Relaxed structures from a DFT study of interstitial Cu in HfZrO4 (Cmmm)

They can include metastable forms and reference structures, such as a clean host or a free molecule. Learned potentials proposed many of the starting structures, and made any amorphous part.

A periodic cell (CuHf12O48Zr12, charge +1), relaxed in r2SCAN:
73
Lattice="6.855 -6.8707 0 -6.855 -6.8707 0 0 0 -9.7154" pbc="T T T"
Hf -3.453 -10.275 -9.695
O -1.368 -10.317 -9.674
O 4.79 -6.857 -9.673
Hf 0.004 -6.849 -9.71
Hf -3.435 -3.453 -9.71
Hf 0.021 -0.029 -9.693
O 0.017 -12.418 -8.099
Zr 0.033 -10.306 -8.092
O -3.432 -8.978 -8.086
O 3.407 -8.981 -8.11
O 0.014 -8.193 -8.11
Zr -3.416 -6.866 -8.096
Zr 3.39 -6.868 -8.09
O 0.001 -5.552 -8.093
O -3.433 -4.752 -8.095
O 3.406 -4.755 -8.099
Zr -0.016 -3.438 -8.095
O 0.001 -1.325 -8.085
Hf -0.009 -13.724 -6.481
O -1.34 -10.306 -6.482
O 1.349 -10.288 -6.463
Hf 3.432 -10.28 -6.485
O -4.782 -6.869 -6.488
O -2.088 -6.889 -6.477
Hf -0.009 -6.894 -6.484
O 2.072 -6.887 -6.463
O 4.764 -6.868 -6.481
Hf 3.432 -3.45 -6.481
O -1.345 -3.415 -6.477
O 1.351 -3.434 -6.489
O 0.002 -12.41 -4.855
Zr -0.018 -10.297 -4.867
O -3.434 -8.988 -4.86
Zr -3.462 -6.895 -4.877
Zr 3.441 -6.878 -4.867
O -0.017 -5.526 -4.899
O -3.414 -4.778 -4.899
O 3.421 -4.765 -4.854
Zr 0.031 -3.408 -4.879
O 0.003 -1.315 -4.86
O 3.435 -9.002 -4.833
O -0.014 -8.173 -4.833
O -1.358 -10.307 -3.253
Hf -6.844 -6.878 -3.25
O 4.782 -6.865 -3.254
O -2.11 -6.826 -3.252
Hf -0.081 -6.752 -3.276
Hf -3.348 -3.551 -3.275
O -1.319 -3.477 -3.253
O 1.357 -10.378 -3.232
O -4.78 -6.866 -3.234
O 2.066 -6.802 -3.232
O 1.348 -3.436 -3.234
Hf 3.412 -3.426 -3.25
Cu 1.709 -8.592 -2.433
O -0.045 -12.446 -1.609
Zr -0.125 -10.393 -1.588
O -3.421 -8.977 -1.623
O 3.49 -8.976 -1.629
O -0.068 -8.197 -1.627
Zr -3.432 -6.882 -1.613
Zr 3.547 -6.784 -1.589
O -0.013 -5.538 -1.61
O -3.418 -4.766 -1.609
O 3.468 -4.729 -1.611
Zr 0 -3.421 -1.611
O -0.011 -1.325 -1.623
O 1.328 -10.314 -0.033
O -4.77 -6.875 -0.003
O -2.076 -6.872 -0.002
O 2.095 -6.858 -0.032
O -1.357 -3.429 0
O 1.339 -3.43 -0.002

A periodic cell (CuHf12O48Zr12, charge +3), relaxed in r2SCAN:
73
Lattice="6.855 -6.8707 0 -6.855 -6.8707 0 0 0 -9.7154" pbc="T T T"
O -2.082 -6.862 -9.705
O 4.8 -6.868 -9.653
Hf -0.057 -6.753 -9.668
Hf -3.408 -3.555 -9.662
O -1.373 -3.439 -9.705
Hf 3.358 -3.38 -9.679
Hf 0.045 -0.047 -9.679
O -1.398 -10.298 -9.639
O 0.048 -12.38 -8.133
Zr 0.024 -10.26 -8.089
O -3.45 -9.002 -8.059
O 3.389 -9.015 -8.121
O 0.013 -8.159 -8.123
Zr -3.453 -6.914 -8.073
Zr 3.401 -6.918 -8.093
O 0.039 -5.519 -8.088
O -3.479 -4.783 -8.077
O 3.349 -4.796 -8.14
Zr -0.004 -3.385 -8.075
O -0.002 -1.296 -8.059
Hf -0.013 -13.65 -6.478
O -1.329 -10.312 -6.472
O 1.338 -10.265 -6.471
Hf 3.419 -10.295 -6.474
O -4.789 -6.862 -6.476
O -2.085 -6.865 -6.48
Hf -0.015 -6.873 -6.482
O 2.068 -6.905 -6.487
O 4.734 -6.857 -6.488
Hf 3.418 -3.518 -6.48
O -1.364 -3.433 -6.476
O 1.339 -3.435 -6.48
Zr 0.004 -10.252 -4.867
O -3.446 -9.002 -4.898
Zr -3.443 -6.913 -4.882
Zr 3.383 -6.908 -4.869
O 0.032 -5.514 -4.879
O -3.485 -4.778 -4.868
Zr 0.004 -3.384 -4.881
O 0.001 -1.296 -4.9
O 0.058 -12.373 -4.818
O 3.394 -9.009 -4.835
O 0.018 -8.155 -4.836
O 3.358 -4.789 -4.826
O -1.392 -10.301 -3.303
O -2.074 -6.859 -3.251
O 4.807 -6.871 -3.322
Hf -0.039 -6.742 -3.295
Hf -3.391 -3.543 -3.29
O -1.366 -3.434 -3.25
Hf 3.362 -3.382 -3.278
Hf 0.05 -0.049 -3.279
O -4.759 -6.889 -3.229
O 1.316 -3.41 -3.227
O 2.09 -6.972 -3.093
O 1.335 -10.131 -3.043
O -0.11 -12.476 -1.624
Zr -0.304 -10.494 -1.607
O -3.408 -8.976 -1.621
O 3.467 -8.954 -1.618
Cu 1.706 -8.584 -1.622
O -0.055 -8.211 -1.624
Zr -3.414 -6.887 -1.623
Zr 3.72 -6.674 -1.637
O -0.021 -5.533 -1.619
O -3.425 -4.764 -1.623
O 3.508 -4.694 -1.619
Zr -0.032 -3.411 -1.618
O -0.037 -1.322 -1.621
O 2.072 -7.042 -0.203
O 1.319 -10.198 -0.149
O -4.763 -6.885 -0.014
O 1.312 -3.405 -0.011

A periodic cell (CuHf12O48Zr12, charge +3, atomic moments summing to 1.8 μB), relaxed in r2SCAN:
73
Lattice="6.855 -6.8707 0 -6.855 -6.8707 0 0 0 -9.7154" pbc="T T T"
Hf -6.796 -6.897 -9.68
O -2.083 -6.834 -9.694
Hf -0.063 -6.762 -9.682
Hf -3.357 -3.52 -9.681
O -1.337 -3.448 -9.694
Hf 3.376 -3.384 -9.679
O -1.381 -10.314 -9.626
O 4.816 -6.839 -9.625
O 0.085 -12.36 -8.134
Zr 0.041 -10.24 -8.084
O -3.429 -8.997 -8.061
O 3.424 -9.006 -8.115
O 0.011 -8.146 -8.114
Zr -3.447 -6.9 -8.074
Zr 3.395 -6.914 -8.083
O 0.07 -5.513 -8.098
O -3.491 -4.767 -8.098
O 3.353 -4.792 -8.134
Zr 0.027 -3.38 -8.074
O 0.006 -1.284 -8.061
Hf -0.004 -13.645 -6.48
O -1.303 -10.306 -6.481
O 1.362 -10.247 -6.479
O -4.785 -6.858 -6.478
O 2.073 -6.905 -6.479
O -2.08 -6.834 -6.478
Hf -0.009 -6.848 -6.479
O 4.737 -6.846 -6.478
Hf 3.438 -3.507 -6.479
Hf -3.411 -3.432 -6.478
O -1.34 -3.447 -6.479
O 1.364 -3.423 -6.479
Zr 0.038 -10.239 -4.876
O -3.427 -8.997 -4.897
Zr -3.447 -6.9 -4.883
Zr 3.394 -6.912 -4.874
O 0.071 -5.514 -4.858
O -3.49 -4.768 -4.859
Zr 0.027 -3.381 -4.883
O 0.009 -1.284 -4.897
O 0.082 -12.36 -4.824
O 3.424 -9.005 -4.843
O 0.011 -8.147 -4.843
O 3.349 -4.792 -4.823
O -1.381 -10.313 -3.333
Hf -6.796 -6.897 -3.279
O -2.083 -6.833 -3.262
Hf -0.063 -6.762 -3.275
O 4.815 -6.838 -3.332
Hf -3.357 -3.519 -3.276
O -1.337 -3.447 -3.263
Hf 3.375 -3.384 -3.279
O -4.754 -6.897 -3.222
O 1.333 -3.383 -3.222
O 1.348 -10.081 -3.034
O 2.086 -7.078 -3.028
O -0.082 -12.443 -1.621
Zr -0.329 -10.45 -1.622
O -3.362 -8.979 -1.621
O 3.571 -8.962 -1.621
Cu 1.719 -8.579 -1.62
O -0.133 -8.191 -1.621
Zr -3.404 -6.88 -1.621
Zr 3.765 -6.702 -1.62
O 0 -5.52 -1.621
O -3.42 -4.761 -1.621
O 3.516 -4.709 -1.622
Zr -0.016 -3.4 -1.621
O -0.058 -1.301 -1.621
O 1.349 -10.079 -0.212
O 2.087 -7.073 -0.21
O -4.754 -6.897 -0.019
O 1.334 -3.383 -0.019

A periodic cell (CuHf12O48Zr12, charge -1), relaxed in r2SCAN:
73
Lattice="6.855 -6.8707 0 -6.855 -6.8707 0 0 0 -9.7154" pbc="T T T"
O -1.328 -10.333 -9.702
Hf 3.45 -10.28 -9.708
O 1.372 -10.207 -9.711
O -2.185 -6.87 -9.706
O 1.371 -3.535 -9.71
Hf 3.449 -3.463 -9.708
O -1.327 -3.412 -9.702
Hf -0.171 -6.869 -9.648
O 1.935 -6.873 -9.541
O 4.86 -6.873 -9.387
O 0.058 -12.409 -8.09
Zr 0.023 -10.333 -8.093
O -3.441 -8.989 -8.107
O 3.415 -8.991 -8.077
O -0.132 -8.206 -8.077
Zr -3.529 -6.872 -8.083
Zr 3.284 -6.872 -8.066
O -0.132 -5.537 -8.076
O -3.442 -4.755 -8.107
O 3.414 -4.753 -8.077
Zr 0.024 -3.409 -8.093
O 0.058 -1.334 -8.09
Hf -3.41 -10.305 -6.474
O -1.341 -10.338 -6.482
O 1.359 -10.274 -6.47
O -4.833 -6.871 -6.474
O -2.178 -6.871 -6.483
Hf -0.11 -6.873 -6.484
O 1.964 -6.872 -6.459
O 4.726 -6.872 -6.476
Hf 6.764 -6.871 -6.484
O 1.359 -3.47 -6.47
Hf -3.41 -3.438 -6.473
O -1.341 -3.406 -6.482
O 0.037 -12.411 -4.861
Zr 0.012 -10.329 -4.859
O 3.44 -8.991 -4.868
O -0.17 -8.209 -4.894
Zr -3.523 -6.872 -4.874
Zr 3.325 -6.872 -4.884
O -0.169 -5.534 -4.896
O 3.439 -4.753 -4.868
Zr 0.012 -3.412 -4.859
O 0.037 -1.331 -4.862
O -3.44 -8.99 -4.841
O -3.441 -4.754 -4.84
O 1.876 -6.873 -3.513
O 4.845 -6.872 -3.48
Hf -0.193 -6.869 -3.328
O -1.331 -10.329 -3.245
Hf 3.448 -10.278 -3.238
O 1.369 -10.204 -3.248
O -4.795 -6.873 -3.24
O -2.202 -6.87 -3.245
Hf 6.845 -6.872 -3.196
O 1.369 -3.538 -3.248
Hf 3.448 -3.465 -3.238
O -1.331 -3.416 -3.245
Cu 1.783 -6.895 -1.672
O 0.183 -12.331 -1.623
Zr 0.024 -10.28 -1.619
O -3.448 -9.006 -1.615
O 3.585 -8.938 -1.612
O -0.114 -8.169 -1.624
Zr -3.512 -6.872 -1.617
Zr 4.172 -6.869 -1.578
O -0.111 -5.573 -1.624
O 3.585 -4.805 -1.612
O -3.449 -4.738 -1.615
Zr 0.025 -3.463 -1.619
O 0.18 -1.412 -1.623
Hf 6.835 -6.872 -0.052
O -4.793 -6.872 0

A periodic cell (CuHf12O48Zr12, atomic moments summing to 0.8 μB), relaxed in r2SCAN:
73
Lattice="6.855 -6.8707 0 -6.855 -6.8707 0 0 0 -9.7154" pbc="T T T"
Hf -3.465 -10.257 -9.698
O -1.387 -10.275 -9.662
Hf -6.834 -6.876 -9.695
O -2.087 -6.829 -9.692
Hf -0.018 -6.787 -9.691
Hf -3.433 -3.476 -9.688
O -1.36 -3.429 -9.693
O 4.797 -6.85 -9.645
O 0.002 -12.408 -8.094
Zr 0.006 -10.292 -8.096
O -3.461 -8.951 -8.088
O 3.375 -8.966 -8.122
O 0.028 -8.166 -8.122
Zr -3.453 -6.853 -8.084
Zr 3.382 -6.845 -8.098
O -0.018 -5.527 -8.073
O -3.421 -4.735 -8.071
O 3.401 -4.723 -8.094
Zr 0.001 -3.407 -8.085
O 0.019 -1.31 -8.088
Hf -3.421 -10.299 -6.476
O -1.349 -10.277 -6.473
O 1.346 -10.281 -6.478
Hf 3.422 -10.248 -6.476
O -2.092 -6.879 -6.476
Hf -0.019 -6.884 -6.478
O 4.749 -6.857 -6.48
O -4.792 -6.829 -6.479
O 2.059 -6.847 -6.469
Hf 6.819 -6.834 -6.477
O -1.356 -3.38 -6.478
O 1.342 -3.431 -6.476
O 0.001 -12.409 -4.861
Zr 0.013 -10.288 -4.854
O -3.461 -8.952 -4.864
Zr -3.455 -6.854 -4.873
Zr 3.398 -6.844 -4.852
O -0.021 -5.523 -4.885
O -3.423 -4.736 -4.885
O 3.403 -4.725 -4.854
Zr 0.004 -3.404 -4.869
O 0.018 -1.309 -4.864
O 3.386 -8.967 -4.831
O 0.026 -8.164 -4.83
Hf -3.462 -10.255 -3.254
O -1.385 -10.284 -3.293
Hf -6.832 -6.871 -3.257
O 4.797 -6.855 -3.295
O -2.09 -6.828 -3.265
Hf -0.023 -6.777 -3.27
Hf -3.425 -3.48 -3.266
O -1.357 -3.435 -3.261
O 1.323 -10.376 -3.225
O -4.768 -6.829 -3.224
O 2.086 -6.789 -3.211
O 1.324 -3.432 -3.224
Cu 1.707 -8.551 -1.672
O -0.09 -12.451 -1.618
Zr -0.173 -10.399 -1.615
O 3.545 -8.963 -1.621
O -3.437 -8.945 -1.618
O -0.137 -8.168 -1.62
Zr -3.393 -6.853 -1.619
Zr 3.612 -6.728 -1.613
O -0.036 -5.52 -1.619
O -3.415 -4.741 -1.618
O 3.495 -4.684 -1.618
Zr -0.046 -3.407 -1.618
O -0.016 -1.313 -1.62
O 1.321 -10.368 -0.008
O -4.767 -6.828 -0.014
O 2.091 -6.77 -0.03
O 1.323 -3.431 -0.013

A periodic cell (CuHf12O48Zr12, charge +2, atomic moments summing to 0.9 μB), relaxed in r2SCAN:
73
Lattice="6.855 -6.8707 0 -6.855 -6.8707 0 0 0 -9.7154" pbc="T T T"
O -2.089 -6.847 -9.696
Hf -0.048 -6.782 -9.683
O 4.801 -6.849 -9.651
Hf -3.407 -3.522 -9.68
O -1.36 -3.454 -9.695
Hf 3.367 -3.385 -9.684
Hf 0.039 -0.04 -9.684
O -1.395 -10.314 -9.644
O 0.041 -12.394 -8.12
Zr 0.031 -10.275 -8.094
O -3.447 -8.989 -8.07
O 3.399 -9.002 -8.119
O 0.004 -8.169 -8.119
Zr -3.457 -6.893 -8.078
Zr 3.383 -6.898 -8.1
O 0.029 -5.532 -8.088
O -3.469 -4.768 -8.082
O 3.358 -4.778 -8.126
Zr 0.005 -3.405 -8.078
O 0 -1.308 -8.07
Hf -0.026 -13.677 -6.479
O -1.329 -10.313 -6.471
O 1.345 -10.271 -6.474
Hf 3.426 -10.287 -6.476
O -4.794 -6.863 -6.478
O -2.092 -6.863 -6.479
Hf -0.02 -6.88 -6.48
O 2.061 -6.897 -6.484
O 4.735 -6.856 -6.488
Hf 3.432 -3.491 -6.48
O -1.357 -3.435 -6.478
O 1.345 -3.434 -6.479
Zr 0.022 -10.271 -4.859
O -3.448 -8.989 -4.887
Zr -3.452 -6.892 -4.878
Zr 3.376 -6.893 -4.864
O 0.022 -5.529 -4.874
O -3.477 -4.766 -4.868
Zr 0.008 -3.405 -4.878
O -0.001 -1.308 -4.889
O 0.048 -12.391 -4.833
O 3.402 -8.999 -4.838
O 0.008 -8.167 -4.838
O 3.366 -4.774 -4.838
O -1.393 -10.319 -3.307
O 4.804 -6.854 -3.315
O -2.087 -6.844 -3.261
Hf -0.039 -6.777 -3.277
Hf -3.4 -3.515 -3.274
O -1.358 -3.45 -3.26
Hf 3.369 -3.387 -3.274
Hf 0.041 -0.042 -3.274
O -4.765 -6.886 -3.224
O 1.319 -3.414 -3.224
O 1.325 -10.187 -3.095
O 2.092 -6.935 -3.128
O -0.093 -12.468 -1.624
Zr -0.277 -10.467 -1.615
O -3.405 -8.973 -1.622
O 3.529 -8.964 -1.619
Cu 1.706 -8.586 -1.62
O -0.117 -8.205 -1.622
Zr -3.402 -6.878 -1.622
Zr 3.687 -6.703 -1.629
O -0.02 -5.534 -1.62
O -3.426 -4.763 -1.622
O 3.499 -4.701 -1.619
Zr -0.045 -3.419 -1.619
O -0.042 -1.324 -1.62
O 1.317 -10.235 -0.115
O 2.082 -6.986 -0.15
O -4.766 -6.883 -0.018
O 1.317 -3.41 -0.016

A periodic cell (CuHf12O48Zr12, charge +3, atomic moments summing to 1.9 μB), relaxed in r2SCAN:
73
Lattice="6.855 -6.8707 0 -6.855 -6.8707 0 0 0 -9.7154" pbc="T T T"
O 1.411 -10.381 -9.683
O -2.109 -6.849 -9.694
O 2.041 -6.763 -9.682
O -1.294 -3.426 -9.694
O 3.412 -8.934 -8.182
O 0.04 -8.214 -8.182
O -0.028 -12.417 -8.088
Zr -0.021 -10.345 -8.132
O -3.436 -8.978 -8.113
Zr -3.529 -6.942 -8.137
Zr 3.473 -6.802 -8.131
O 3.481 -4.731 -8.088
Zr 0.126 -3.333 -8.136
O 0.033 -1.297 -8.113
O -0.203 -5.529 -7.888
O -3.209 -4.745 -7.892
Hf -3.386 -10.291 -6.48
O -1.323 -10.241 -6.48
O 1.326 -10.215 -6.48
Hf 3.304 -9.99 -6.481
Hf 0.147 -7.157 -6.48
O -2.067 -6.998 -6.48
O -4.787 -6.855 -6.479
O 2.125 -6.937 -6.479
O 4.775 -6.909 -6.479
Hf 6.837 -6.856 -6.478
Cu -1.708 -5.138 -6.483
O 1.383 -3.424 -6.48
O -1.339 -3.28 -6.479
O -0.199 -5.533 -5.065
O -3.207 -4.747 -5.064
O -0.029 -12.418 -4.869
O 3.479 -4.731 -4.87
Zr -0.022 -10.347 -4.829
O -3.432 -8.979 -4.847
O 3.412 -8.935 -4.776
O 0.038 -8.215 -4.777
Zr -3.529 -6.941 -4.822
Zr 3.474 -6.803 -4.827
Zr 0.123 -3.338 -4.824
O 0.032 -1.299 -4.846
O 1.41 -10.383 -3.276
O -2.109 -6.851 -3.264
O 2.041 -6.767 -3.277
O -1.294 -3.425 -3.264
Hf -3.369 -10.308 -3.214
O -1.302 -10.287 -3.203
O 4.754 -6.86 -3.203
O -4.79 -6.8 -3.234
Hf -0.045 -6.834 -3.227
Hf 6.82 -6.84 -3.214
O 1.386 -3.474 -3.234
Hf -3.359 -3.445 -3.23
O -0.003 -12.391 -1.622
Zr 0.107 -10.291 -1.622
O -3.429 -8.97 -1.621
O 3.434 -9.005 -1.623
O 0.017 -8.141 -1.62
Zr -3.417 -6.862 -1.622
Zr 3.344 -6.856 -1.622
O -0.041 -5.522 -1.621
O -3.36 -4.753 -1.622
O 3.454 -4.755 -1.622
Zr 0.014 -3.412 -1.619
O 0.028 -1.305 -1.62
Hf -3.369 -10.31 -0.028
O -1.303 -10.288 -0.04
O 4.754 -6.859 -0.041
O -4.79 -6.798 -0.009
Hf -0.044 -6.833 -0.016
Hf 6.819 -6.836 -0.029
O 1.387 -3.478 -0.008
Hf -3.357 -3.438 -0.02

A periodic cell (CuHf12O48Zr12, charge +2, atomic moments summing to 1 μB), relaxed in r2SCAN:
73
Lattice="6.855 -6.8707 0 -6.855 -6.8707 0 0 0 -9.7154" pbc="T T T"
O -1.368 -10.309 -9.693
O -2.069 -6.818 -9.694
Hf 0.024 -6.827 -9.694
O 2.09 -6.839 -9.693
O 1.33 -3.416 -9.693
Hf 3.397 -3.432 -9.694
O 0.029 -12.385 -8.099
Zr 0.029 -10.277 -8.097
O -3.433 -8.957 -8.102
O 3.428 -8.983 -8.108
O -0.002 -8.171 -8.101
Zr 3.486 -6.86 -8.098
Zr -3.462 -6.85 -8.098
O 0.002 -5.516 -8.093
O -3.46 -4.743 -8.105
O 3.417 -4.74 -8.092
Zr -0.065 -3.396 -8.1
O -0.007 -1.272 -8.095
Hf 0.02 -13.688 -6.481
O -1.36 -10.306 -6.491
O 1.33 -10.298 -6.462
Hf 3.401 -10.314 -6.483
O -4.759 -6.829 -6.455
O -2.074 -6.825 -6.492
Hf 0.018 -6.842 -6.499
O 2.087 -6.844 -6.508
O 4.792 -6.785 -6.456
O -1.369 -3.462 -6.46
O 1.332 -3.413 -6.507
Hf 3.401 -3.413 -6.498
Zr -0.09 -10.251 -4.892
O -3.423 -8.949 -4.869
O 3.443 -8.922 -4.932
O -0.008 -8.176 -4.869
Zr -3.35 -6.869 -4.892
Zr 3.378 -6.799 -4.887
O 0.008 -5.539 -4.852
O 3.409 -4.717 -4.853
Zr 0.038 -3.458 -4.89
O -0.026 -1.332 -4.925
O -3.498 -4.712 -4.755
O 0.092 -12.408 -4.729
Hf 3.565 -10.046 -3.254
Hf -3.447 -10.263 -3.244
O -1.364 -10.274 -3.245
O 1.358 -10.164 -3.225
O -4.794 -6.957 -3.223
O -2.072 -6.854 -3.243
Hf 0.009 -6.863 -3.241
O 2.072 -6.866 -3.239
O 4.718 -6.926 -3.245
O 1.346 -3.387 -3.241
O -1.301 -3.335 -3.244
Hf -0.145 -0.21 -3.245
Cu 1.708 -11.996 -3.136
O -3.528 -4.724 -1.755
O 0.064 -12.407 -1.734
Zr -0.107 -10.232 -1.583
O -3.411 -8.962 -1.606
O 3.45 -8.926 -1.565
O -0.028 -8.168 -1.604
Zr -3.327 -6.9 -1.583
Zr 3.387 -6.804 -1.596
O 0.008 -5.536 -1.632
O 3.411 -4.722 -1.633
Zr 0.035 -3.455 -1.597
O -0.029 -1.332 -1.56
Hf 0.022 -13.687 -0.004
O 1.32 -10.295 -0.033
Hf 3.397 -10.303 -0.005
O -4.755 -6.833 -0.031
O 4.793 -6.79 -0.023
O -1.375 -3.471 -0.027

A periodic cell (CuHf12O48Zr12, charge +2, atomic moments summing to 0.9 μB), relaxed in r2SCAN:
73
Lattice="6.855 -6.8707 0 -6.855 -6.8707 0 0 0 -9.7154" pbc="T T T"
Hf -3.436 -10.284 -9.705
Hf 0.021 -6.869 -9.705
O 2.092 -6.856 -9.69
O 1.347 -3.427 -9.69
O 0.041 -12.401 -8.096
Zr 0.041 -10.292 -8.105
O -3.433 -8.969 -8.095
O 3.43 -8.997 -8.092
O 0.017 -8.186 -8.097
Zr -3.458 -6.862 -8.104
Zr 3.492 -6.869 -8.102
O 0.012 -5.53 -8.116
O -3.457 -4.754 -8.097
O 3.427 -4.754 -8.116
Zr -0.054 -3.412 -8.101
O 0.008 -1.289 -8.092
O -1.367 -10.322 -6.526
Hf 3.402 -10.305 -6.485
O 2.103 -6.852 -6.5
Hf -6.82 -6.849 -6.484
O -2.049 -6.834 -6.526
Hf 0.044 -6.828 -6.513
O 4.805 -6.802 -6.463
O -1.369 -3.483 -6.462
Hf 3.395 -3.457 -6.514
O 1.336 -3.434 -6.5
O 1.322 -10.315 -6.437
O -4.74 -6.842 -6.436
Zr -0.145 -10.213 -4.914
O -3.378 -8.989 -4.884
O 3.463 -8.943 -4.912
O -0.038 -8.168 -4.884
Zr -3.27 -6.946 -4.914
Zr 3.41 -6.818 -4.888
O 0.008 -5.548 -4.853
O 3.431 -4.737 -4.852
Zr 0.031 -3.467 -4.887
O -0.025 -1.342 -4.914
O 0.061 -12.414 -4.739
O -3.487 -4.744 -4.73
Cu 1.721 -12.012 -3.553
O 1.367 -10.199 -3.296
O -4.784 -6.955 -3.296
O 2.083 -6.877 -3.25
O 1.355 -3.408 -3.25
Hf -3.44 -10.284 -3.236
O -1.357 -10.285 -3.231
Hf 3.581 -10.059 -3.218
O -2.06 -6.872 -3.231
Hf 0.025 -6.875 -3.239
O 4.727 -6.942 -3.23
O -1.289 -3.34 -3.231
Hf -0.142 -0.227 -3.22
O 0.072 -12.434 -1.728
O -3.482 -4.722 -1.727
Zr -0.058 -10.284 -1.596
O -3.431 -8.958 -1.622
O 3.437 -8.932 -1.557
O 0.016 -8.197 -1.623
Zr -3.355 -6.871 -1.595
Zr 3.378 -6.809 -1.59
O 0.019 -5.558 -1.63
O 3.416 -4.728 -1.628
Zr 0.061 -3.478 -1.591
O 0 -1.353 -1.557
Hf 0.021 -13.702 -0.003
O -1.343 -10.314 -0.002
O 1.34 -10.32 -0.029
O -4.755 -6.835 -0.029
O -2.073 -6.844 0
O 4.796 -6.813 -0.026
Hf -3.435 -3.452 -0.004
O -1.356 -3.471 -0.025

A periodic cell (CuHf24O96Zr24, charge +1), relaxed in r2SCAN:
145
Lattice="-13.71 0 0 -6.855 -6.8707 9.7154 -6.855 6.8707 9.7154" pbc="T T T"
Hf -13.685 0 0.006
O -11.62 -0.002 0.001
O -8.93 0 0.001
O -2.059 0.023 0.04
Zr -10.274 -0.002 1.625
Zr -3.45 0.001 1.636
O -15.792 0.003 3.235
Hf -13.71 0.011 3.23
O -11.628 -0.003 3.237
O -8.932 -0.016 3.236
Hf -6.855 -0.011 3.245
O -4.776 -0.002 3.246
Zr -13.709 -3.408 4.85
Zr -10.283 -0.028 4.849
O -10.257 2.087 4.821
Zr -6.859 -3.437 4.86
O -17.134 -2.111 4.862
O -10.284 -2.122 4.853
O -13.708 -1.314 4.853
O -6.858 -1.326 4.861
Zr -17.133 0.001 4.861
O -13.711 1.329 4.857
O -6.848 1.321 4.853
O -3.43 2.114 4.858
Hf -10.197 3.319 6.441
Hf -17.14 -3.437 6.476
O -15.053 -3.444 6.473
O -12.364 -3.443 6.473
Hf -10.282 -3.43 6.466
O -8.203 -3.435 6.475
O -5.511 -3.441 6.478
O -15.788 -0.001 6.476
Hf -13.709 -0.006 6.466
O -11.628 0.007 6.473
O -8.939 0.008 6.473
Hf -6.852 0.001 6.476
O -4.771 0.004 6.478
Hf -17.15 3.437 6.475
O -15.065 3.428 6.461
O -12.351 3.362 6.483
O -8.171 3.405 6.466
O -5.505 3.44 6.484
Cu -11.996 5.151 7.29
O -6.867 -5.551 8.098
O -13.724 -5.539 8.106
O -17.137 -4.761 8.096
O -10.255 -4.729 8.104
Zr -13.709 -3.424 8.097
Zr -6.856 -3.433 8.095
O -17.133 -2.115 8.094
O -10.287 -2.109 8.089
O -13.705 -1.327 8.089
O -6.859 -1.321 8.094
Zr -17.136 -0.003 8.096
Zr -10.283 -0.013 8.098
O -13.737 1.292 8.104
O -6.855 1.324 8.097
O -17.125 2.115 8.098
O -10.269 2.102 8.107
Zr -13.835 3.342 8.128
Zr -6.852 3.434 8.105
O -17.128 4.757 8.1
O -10.213 4.764 8.091
O -13.778 5.541 8.091
O -6.865 5.548 8.1
Hf -13.703 -6.856 9.727
O -19.217 -3.438 9.71
Hf -17.136 -3.438 9.711
O -15.055 -3.433 9.715
O -12.36 -3.432 9.714
Hf -10.28 -3.407 9.731
O -8.199 -3.428 9.72
O -18.485 0.001 9.71
O -15.793 -0.009 9.72
Hf -13.712 -0.03 9.731
O -11.632 -0.005 9.714
O -8.937 -0.004 9.715
Hf -6.856 0.001 9.711
O -19.227 3.436 9.717
Hf -17.163 3.435 9.722
O -12.383 3.428 9.689
Hf -10.29 3.42 9.728
O -8.207 3.436 9.717
O -15.079 3.411 9.755
O -13.704 -5.553 11.337
O -20.549 -5.543 11.335
O -17.133 -4.76 11.334
O -10.285 -4.752 11.332
Zr -20.553 -3.435 11.326
Zr -13.712 -3.44 11.329
O -17.138 -2.113 11.329
O -10.28 -2.106 11.344
O -20.563 -1.324 11.329
O -13.712 -1.331 11.344
Zr -17.149 -0.002 11.327
Zr -10.28 0.003 11.33
O -20.569 1.323 11.334
O -13.707 1.316 11.332
O -17.154 2.106 11.335
O -10.287 2.116 11.337
Zr -20.574 3.436 11.341
O -17.143 4.756 11.336
O -10.297 4.758 11.328
O -20.559 5.549 11.336
O -13.696 5.547 11.327
Zr -13.687 3.433 11.351
Hf -17.133 -3.424 12.937
O -12.356 -3.439 12.943
Hf -20.57 -0.012 12.938
O -11.636 0.002 12.943
Hf -17.137 3.423 12.945
O -15.056 3.431 12.95
O -21.905 -3.432 12.951
O -19.216 -3.425 12.959
O -15.048 -3.433 12.955
Hf -10.278 -3.439 12.958
O -22.654 -0.003 12.955
O -18.487 -0.011 12.959
O -15.797 -0.004 12.952
Hf -13.714 0.002 12.957
O -19.219 3.438 12.952
O -12.361 3.436 12.961
Hf -10.282 3.445 12.961
O -21.915 3.451 12.952
O -20.59 1.348 14.537
Zr -20.575 -3.427 14.559
Zr -13.679 -3.438 14.557
O -17.131 -2.135 14.592
O -10.288 -2.11 14.573
O -20.571 -1.301 14.592
O -13.704 -1.326 14.573
Zr -17.128 -0.01 14.559
Zr -10.313 0.002 14.558
O -13.708 1.321 14.573
O -17.137 2.105 14.572
O -10.289 2.114 14.568
O -22.676 0.029 16.181
O -15.782 0.007 16.177
Hf -13.698 -0.002 16.19
O -11.632 -0.006 16.199
Hf -20.649 0.115 16.156
O -18.497 0.071 16.198
Zr -23.995 0 17.82
Zr -17.013 0.092 17.843
O -18.464 0.007 19.404
